AgCu2Pt (Ama2)

AgCu2Pt was modelled from AgCu2Sn (Ama2; itself made from Cu3Sn by substitution) by replacing Sn by Pt.

The geometry is from r2SCAN (our DFT code, 500 eV cutoff) under symmetry constraints. Values from PBEsol (our DFT code) follow a separate relaxation.

Computing times, on virtual CPUs of a shared AMD EPYC server
Method | k-points | One run
r2SCAN (our DFT code) | 9×8×8 | 2.6 min on 1 CPU
PBEsol (our DFT code) | 9×8×8 | 97 s on 1 CPU
MS-B86bl (VASP) | 9×8×8 | not given
SCAN (VASP) | 9×8×8 | not given
HSE06 (our DFT code) | 7×7×7 | 65 s on 8 CPUs
One run is the wall time to compute the 8-atom cell from scratch, at fixed geometry with those k-points, plus any analysis of its bands, orbitals and charges, which differs between methods.

The resistivity is only the part that phonons cause in a perfect, ordered crystal, by the Boltzmann equation with harmonic phonons and no thermal expansion. In tests, half of 74 compounds measured 1.1 to 2 times r2SCAN's value, or 1.2 to 2.1 times PBEsol's, in part from their defects. A quarter measured more, carbides often several times as much, and a few about a third less than was computed. Spin-orbit coupling is left out, and can matter with Pt: in tests with Ta, W, Re, Ir and Pt, leaving it out put the resistivity 4 to 36% low. The mean over directions is the inverse of the mean conductivity, and is near a polycrystal's value.

Method | Formation energy (eV/atom) | Volume per atom (Å³) | Resistivity from phonons at 300 K (mean over directions), in μΩ cm | Bulk modulus (GPa)
r2SCAN | −0.009 | 14.00 | 3.79 | n/a
PBEsol | 0.011 | 13.71 | 3.83 | 176

It has no band gap in r2SCAN. It has none in HSE06 either.

At 0 K, r2SCAN finds no imaginary vibration in a supercell of 96 atoms.

The crystal is orthorhombic (Ama2). Its primitive cell in extended XYZ format, in Å:
8
Lattice="4.4179 0 0 0 4.7659 2.6594 0 -4.7659 2.6594" pbc="T T T"
Cu 1.104 -0.771 1.34
Cu 3.313 0.771 1.34
Cu 3.313 3.107 2.663
Cu 1.104 -3.107 2.663
Ag 1.104 -0.771 4.041
Ag 3.313 0.771 4.041
Pt 3.313 -1.604 2.594
Pt 1.104 1.604 2.594